Relaxed structures: MgZn5O6

One point defect at a time was put into MgZn5O6: O vacancy (site 1 of 6); O vacancy (site 2 of 6); O vacancy (site 4 of 6). The perfect cell has 36 atoms. Its lattice was held, and the atoms relaxed.

A neutral O vacancy (site 1 of 6) in MgZn5O6 (P3m1), 36-atom cell, relaxed in PBEsol (VASP):
{"group": "P31m", "cell": {"a": 5.623, "c": 15.591}, "sites": [["Mg", "3c", 0, 0.3356, 0.6633], ["O", "1a", 0, 0, 0.6272], ["O", "1a", 0, 0, 0.9595], ["O", "2b", "1/3", "2/3", 0.2959], ["O", "2b", "1/3", "2/3", 0.6232], ["O", "2b", "1/3", "2/3", 0.9633], ["O", "3c", 0, 0.3239, 0.1316], ["O", "3c", 0, 0.3286, 0.4555], ["O", "3c", 0, 0.3353, 0.7915], ["Zn", "1a", 0, 0, 0.1867], ["Zn", "1a", 0, 0, 0.5009], ["Zn", "1a", 0, 0, 0.832], ["Zn", "2b", "1/3", "2/3", 0.168], ["Zn", "2b", "1/3", "2/3", 0.495], ["Zn", "2b", "1/3", "2/3", 0.8352], ["Zn", "3c", 0, 0.3041, 0.328], ["Zn", "3c", 0, 0.329, 0.0035]]}

A neutral O vacancy (site 2 of 6) in MgZn5O6 (P3m1), 36-atom cell, relaxed in PBEsol (VASP):
{"group": "P31m", "cell": {"a": 5.623, "c": 15.591}, "sites": [["Mg", "1a", 0, 0, 0.6633], ["Mg", "2b", "1/3", "2/3", 0.6671], ["O", "1a", 0, 0, 0.4612], ["O", "1a", 0, 0, 0.7912], ["O", "2b", "1/3", "2/3", 0.129], ["O", "2b", "1/3", "2/3", 0.456], ["O", "2b", "1/3", "2/3", 0.7955], ["O", "3c", 0, 0.6644, 0.6271], ["O", "3c", 0, 0.672, 0.2886], ["O", "3c", 0, 0.6762, 0.9647], ["Zn", "1a", 0, 0, 0.0198], ["Zn", "1a", 0, 0, 0.3345], ["Zn", "2b", "1/3", "2/3", 0.001], ["Zn", "2b", "1/3", "2/3", 0.3273], ["Zn", "3c", 0, 0.6629, 0.4995], ["Zn", "3c", 0, 0.6714, 0.8367], ["Zn", "3c", 0, 0.6962, 0.161]]}

A neutral O vacancy (site 4 of 6) in MgZn5O6 (P3m1), 36-atom cell, relaxed in PBEsol (VASP):
{"group": "P31m", "cell": {"a": 5.623, "c": 15.591}, "sites": [["Mg", "1a", 0, 0, 0.6655], ["Mg", "2b", "1/3", "2/3", 0.6576], ["O", "1a", 0, 0, 0.1265], ["O", "1a", 0, 0, 0.7924], ["O", "2b", "1/3", "2/3", 0.1304], ["O", "2b", "1/3", "2/3", 0.4636], ["O", "2b", "1/3", "2/3", 0.7868], ["O", "3c", 0, 0.6644, 0.9594], ["O", "3c", 0, 0.6728, 0.6221], ["O", "3c", 0, 0.6758, 0.2989], ["Zn", "1a", 0, 0, 0.3537], ["Zn", "1a", 0, 0, 0.9985], ["Zn", "2b", "1/3", "2/3", 0.0021], ["Zn", "2b", "1/3", "2/3", 0.3355], ["Zn", "3c", 0, 0.6631, 0.8314], ["Zn", "3c", 0, 0.6711, 0.1706], ["Zn", "3c", 0, 0.6985, 0.4951]]}
